Relaxed structures: SnMoS3Se

In SnMoS3Se, every Mo atom was replaced by W or Re. Each began in the structure of SnMoS3Se, and the atoms and the lattice relaxed within its symmetry.

SnMoS3Se (P3m1), unstable to distortion according to a learned potential, relaxed in r2SCAN+D3(BJ) (VASP):
{"group": "P3m1", "cell": {"a": 3.41, "c": 12.328}, "sites": [["Mo", "1c", "2/3", "1/3", 0.2424], ["S", "1b", "1/3", "2/3", 0.1234], ["S", "1c", "2/3", "1/3", 0.6214], ["S", "1c", "2/3", "1/3", 0.8844], ["Se", "1b", "1/3", "2/3", 0.3751], ["Sn", "1b", "1/3", "2/3", 0.7533]]}

SnMoS3Se (P3m1), unstable to distortion according to a learned potential, relaxed in PBE+D3(BJ) (VASP):
{"group": "P3m1", "cell": {"a": 3.403, "c": 11.99}, "sites": [["Mo", "1c", "2/3", "1/3", 0.2422], ["S", "1b", "1/3", "2/3", 0.1198], ["S", "1c", "2/3", "1/3", 0.6158], ["S", "1c", "2/3", "1/3", 0.8893], ["Se", "1b", "1/3", "2/3", 0.3798], ["Sn", "1b", "1/3", "2/3", 0.7531]]}

SnMoS3Se (P3m1), unstable to distortion according to a learned potential, relaxed in rev-vdW-DF2 (CP2K):
{"group": "P3m1", "cell": {"a": 3.458, "c": 12.195}, "sites": [["Mo", "1c", "2/3", "1/3", 0.2414], ["S", "1b", "1/3", "2/3", 0.1206], ["S", "1c", "2/3", "1/3", 0.6168], ["S", "1c", "2/3", "1/3", 0.8899], ["Se", "1b", "1/3", "2/3", 0.3775], ["Sn", "1b", "1/3", "2/3", 0.7538]]}

SnWS3Se (P3m1), relaxed in r2SCAN+D3(BJ) (VASP):
{"group": "P3m1", "cell": {"a": 3.403, "c": 12.403}, "sites": [["S", "1b", "1/3", "2/3", 0.1238], ["S", "1c", "2/3", "1/3", 0.6221], ["S", "1c", "2/3", "1/3", 0.8836], ["Se", "1b", "1/3", "2/3", 0.3749], ["Sn", "1b", "1/3", "2/3", 0.7532], ["W", "1c", "2/3", "1/3", 0.2424]]}

SnWS3Se (P3m1), relaxed in rev-vdW-DF2 (CP2K):
{"group": "P3m1", "cell": {"a": 3.445, "c": 12.288}, "sites": [["S", "1b", "1/3", "2/3", 0.1216], ["S", "1c", "2/3", "1/3", 0.6178], ["S", "1c", "2/3", "1/3", 0.889], ["Se", "1b", "1/3", "2/3", 0.3765], ["Sn", "1b", "1/3", "2/3", 0.7539], ["W", "1c", "2/3", "1/3", 0.2412]]}

SnReS3Se (P3m1), unstable to distortion according to a learned potential, relaxed in r2SCAN+D3(BJ) (VASP):
{"group": "P3m1", "cell": {"a": 3.454, "c": 12.096}, "sites": [["Re", "1c", "2/3", "1/3", 0.2427], ["S", "1b", "1/3", "2/3", 0.1297], ["S", "1c", "2/3", "1/3", 0.6179], ["S", "1c", "2/3", "1/3", 0.8859], ["Se", "1b", "1/3", "2/3", 0.3714], ["Sn", "1b", "1/3", "2/3", 0.7525]]}

SnReS3Se (P3m1), unstable to distortion according to a learned potential, relaxed in PBE+D3(BJ) (VASP):
{"group": "P3m1", "cell": {"a": 3.45, "c": 11.776}, "sites": [["Re", "1c", "2/3", "1/3", 0.2432], ["S", "1b", "1/3", "2/3", 0.1268], ["S", "1c", "2/3", "1/3", 0.6113], ["S", "1c", "2/3", "1/3", 0.8901], ["Se", "1b", "1/3", "2/3", 0.3769], ["Sn", "1b", "1/3", "2/3", 0.7516]]}

SnReS3Se (P3m1), unstable to distortion according to a learned potential, relaxed in rev-vdW-DF2 (CP2K):
{"group": "P3m1", "cell": {"a": 3.492, "c": 11.963}, "sites": [["Re", "1c", "2/3", "1/3", 0.2421], ["S", "1b", "1/3", "2/3", 0.1272], ["S", "1c", "2/3", "1/3", 0.6122], ["S", "1c", "2/3", "1/3", 0.8912], ["Se", "1b", "1/3", "2/3", 0.3747], ["Sn", "1b", "1/3", "2/3", 0.7525]]}
